Computed properties of Ti2VGe6 (C222)

This crystal was modelled from Ti2TaGe6 (C222) by replacing Ta by V.

Structure relaxed by r2SCAN in our DFT code. Relaxed separately: the hybrid HSE06 (our DFT code) and PBEsol (our DFT code).

Computing times, on virtual CPUs of a shared AMD EPYC server
Method | k-points | One run
r2SCAN (our DFT code) | 7×7×5 | 74 s on 1 CPU
PBEsol (our DFT code) | 7×7×5 | 39 s on 1 CPU
r2SCAN-L (VASP) | 7×7×5 | not given
r2SCAN+SOC (our DFT code) | 7×7×5 | 1.7 min on 2 CPUs
HSE06 (our DFT code) | 7×7×5 | 66 s on 6 CPUs
One run is the wall time to compute the 9-atom cell from scratch, at fixed geometry with those k-points, plus any analysis of its bands, orbitals and charges, which differs between methods.

The resistivity is only the part that phonons cause in a perfect, ordered crystal, by the Boltzmann equation with harmonic phonons and no thermal expansion. In tests, half of 74 compounds measured 1.1 to 2 times r2SCAN's value, or 1.2 to 2.1 times PBEsol's, in part from their defects. A quarter measured more, carbides often several times as much, and a few about a third less than was computed. The mean over directions is the inverse of the mean conductivity, and is near a polycrystal's value. HSE06 tends to make a metal's bands too wide and its moments too large, so a GGA is often nearer to measurement. The density of states is a broadened average over interpolated bands, and can be 20% or more from the value at the Fermi level itself.

The crystal is orthorhombic (C222). Its primitive cell in extended XYZ format, in Å:
9
Lattice="2.4297 -4.2273 0 2.4297 4.2273 0 0 0 6.7049" pbc="T T T"
Ti 1.215 2.114 4.461
Ti 1.215 -2.114 2.243
Ge 2.43 -1.422 0
Ge 2.43 1.422 0
Ge 3.635 -0.687 2.209
Ge 1.224 0.687 2.209
Ge 3.635 0.687 4.496
Ge 1.224 -0.687 4.496
V 0 0 0

Property | r2SCAN | HSE06 | PBEsol
Formation energy (eV/atom) | −0.304 | −0.344 | −0.437
Volume per atom (Å³) | 15.30 | 15.11 | 15.03
Resistivity from phonons at 300 K (mean over directions), in μΩ cm | 22.6 | n/a | 20.6
Bulk modulus (GPa) | n/a | n/a | 135
Density of states at E_F (states/eV per atom) | 0.38 | 0.30 | 0.40

It has no band gap in r2SCAN, and the states at the Fermi level are mainly Ti d and V d. It has none in HSE06 either.

At 0 K, r2SCAN finds no imaginary vibration in a supercell of 162 atoms.